Tetragonal BeCdSn2As4 from first principles

The starting structure is a calculated one from the Alexandria database (agm004872419).

How was it computed?
We optimised the atoms and lattice with plane-wave r2SCAN in VASP, keeping the symmetry. We then ran the hybrid HSE06 (VASP) on the result. For comparison we relaxed it with PBEsol (Quantum ESPRESSO) and the machine-learned potential MACE-MPA-0.

Computing times, on virtual CPUs of a shared Intel Xeon server
Method | k-points | One run
r2SCAN (VASP) | 8×8×8 | not given
r2SCAN (GPAW) | 8×8×8 | 3.6 min on 8 CPUs
PBEsol (Quantum ESPRESSO) | 8×8×8 | not given
TPSS (VASP) | 8×8×8 | not given
HSE06 (VASP) | 8×8×8 | not given
SOGGA11-X (VASP) | 5×5×5 | not given
MACE-MPA-0 | n/a | under 1 s on 1 CPU
One run is the wall time to compute the 8-atom cell from scratch, at fixed geometry with those k-points, plus any analysis of its bands, orbitals and charges, which differs between methods. HSE06 (VASP) takes its exact exchange from every second k-point along each axis.

Where are the atoms?
The crystal is tetragonal (I-42m). Its primitive cell in extended XYZ format, in Å:
8
Lattice="-2.9518 2.9518 5.7506 2.9518 -2.9518 5.7506 2.9518 2.9518 -5.7506" pbc="T T T"
Be 0 0 0
As -1.628 1.628 7.035
As 1.628 1.628 4.466
As 1.628 -1.628 7.035
As 1.324 1.324 -1.284
Cd 0 0 5.751
Sn 2.952 0 2.875
Sn 0 2.952 2.875

Be has 4 As at 2.27 Å; Cd has 4 As at 2.64 Å; Sn has 4 As at 2.63 Å.

What does the calculation predict?
Property | r2SCAN | HSE06 | PBEsol | MACE-MPA-0
Band gap (eV) | 0.29 | 0.63 | 0.00 | n/a
Formation energy (eV/atom) | −0.218 | n/a | −0.115 | −0.142
Volume per atom (Å³) | 25.05 | n/a | 24.64 | 25.73
Bulk modulus (GPa) | n/a | n/a | n/a | 58

The r2SCAN gap is so narrow that the bands may be crossed or inverted. SOGGA11-X typically makes a semiconductor's gap 1.6 eV too wide. The hybrid SOGGA11-X in the program VASP disagrees on the band gap, giving 2.04 eV.

What is known of its stability?
At 0 K, MACE-MPA-0 finds no imaginary vibration in a supercell of 64 atoms.